Relaxed structures: Li

Films of Li with (0001) faces were cut to different thicknesses. Each has the bulk's composition, and bare surfaces. The in-plane lattice was held at the bulk's, and all atoms relaxed.

Li (R-3m), relaxed in r2SCAN (VASP):
{"group": "R-3m", "cell": {"a": 3.075, "c": 22.366}, "sites": [["Li", "3a", 0, 0, 0], ["Li", "6c", 0, 0, 0.2222]]}

Li (R-3m), relaxed in vdW-DF (SIESTA):
{"group": "R-3m", "cell": {"a": 3.054, "c": 22.375}, "sites": [["Li", "3a", 0, 0, 0], ["Li", "6c", 0, 0, 0.2222]]}

The (0001) surface of Li (R-3m), 5.0 Å film, relaxed in r2SCAN (VASP):
2
Lattice="3.0762 0 0 -1.5381 2.6641 0 0 0 15.4775" pbc="T T F"
Li 0 0 6.576
Li 0 1.776 8.902

The (0001) surface of Li (R-3m), 5.0 Å film, relaxed in PBEsol (VASP):
2
Lattice="3.0574 0 0 -1.5287 2.6478 0 0 0 15.4775" pbc="T T F"
Li 0 0 6.564
Li 0 1.765 8.913

The (0001) surface of Li (R-3m), 5.0 Å film, relaxed in vdW-DF (SIESTA):
2
Lattice="3.0537 0 0 -1.5269 2.6446 0 0 0 15.4775" pbc="T T F"
Li 0 0 6.548
Li 0 1.763 8.93

The (0001) surface of Li (R-3m), 7.4 Å film, relaxed in r2SCAN (VASP):
3
Lattice="3.0762 0 0 -1.5381 2.6641 0 0 0 17.9551" pbc="T T F"
Li 0 0 6.61
Li 0 1.776 8.978
Li 1.538 0.888 11.345

The (0001) surface of Li (R-3m), 7.4 Å film, relaxed in PBEsol (VASP):
3
Lattice="3.0574 0 0 -1.5287 2.6478 0 0 0 17.9551" pbc="T T F"
Li 0 0 6.585
Li 0 1.765 8.978
Li 1.529 0.883 11.37

The (0001) surface of Li (R-3m), 7.4 Å film, relaxed in vdW-DF (SIESTA):
3
Lattice="3.0537 0 0 -1.5269 2.6446 0 0 0 17.9551" pbc="T T F"
Li 0 0 6.584
Li 0 1.763 8.978
Li 1.527 0.882 11.371

The (0001) surface of Li (R-3m), 14.9 Å film, relaxed in r2SCAN (VASP):
6
Lattice="3.0762 0 0 -1.5381 2.6641 0 0 0 25.3882" pbc="T T F"
Li 0 0 6.424
Li 0 1.776 8.853
Li 1.538 0.888 11.425
Li 0 1.776 13.963
Li 1.538 0.888 16.536
Li 0 0 18.964

The (0001) surface of Li (R-3m), 14.9 Å film, relaxed in PBEsol (VASP):
6
Lattice="3.0574 0 0 -1.5287 2.6478 0 0 0 25.3882" pbc="T T F"
Li 0 0 6.564
Li 0 1.765 8.962
Li 1.529 0.883 11.451
Li 0 1.765 13.937
Li 1.529 0.883 16.426
Li 0 0 18.825

The (0001) surface of Li (R-3m), 14.9 Å film, relaxed in vdW-DF (SIESTA):
6
Lattice="3.0537 0 0 -1.5269 2.6446 0 0 0 25.3882" pbc="T T F"
Li 0 0 6.521
Li 0 1.763 8.932
Li 1.527 0.882 11.413
Li 0 1.763 13.975
Li 1.527 0.882 16.457
Li 0 0 18.867

The (0001) surface of Li (R-3m), 22.3 Å film, relaxed in r2SCAN (VASP):
9
Lattice="3.0762 0 0 -1.5381 2.6641 0 0 0 32.8213" pbc="T T F"
Li 0 0 6.415
Li 0 1.776 8.783
Li 1.538 0.888 11.316
Li 0 1.776 13.91
Li 1.538 0.888 16.411
Li 0 0 18.911
Li 1.538 0.888 21.506
Li 0 0 24.038
Li 0 1.776 26.407

The (0001) surface of Li (R-3m), 22.3 Å film, relaxed in PBEsol (VASP):
9
Lattice="3.0574 0 0 -1.5287 2.6478 0 0 0 32.8213" pbc="T T F"
Li 0 0 6.572
Li 0 1.765 8.953
Li 1.529 0.883 11.43
Li 0 1.765 13.911
Li 1.529 0.883 16.411
Li 0 0 18.91
Li 1.529 0.883 21.391
Li 0 0 23.869
Li 0 1.765 26.249

The (0001) surface of Li (R-3m), 22.3 Å film, relaxed in vdW-DF (SIESTA):
9
Lattice="3.0537 0 0 -1.5269 2.6446 0 0 0 32.8213" pbc="T T F"
Li 0 0 6.445
Li 0 1.763 8.844
Li 1.527 0.882 11.321
Li 0 1.763 13.849
Li 1.527 0.882 16.411
Li 0 0 18.973
Li 1.527 0.882 21.5
Li 0 0 23.977
Li 0 1.763 26.376
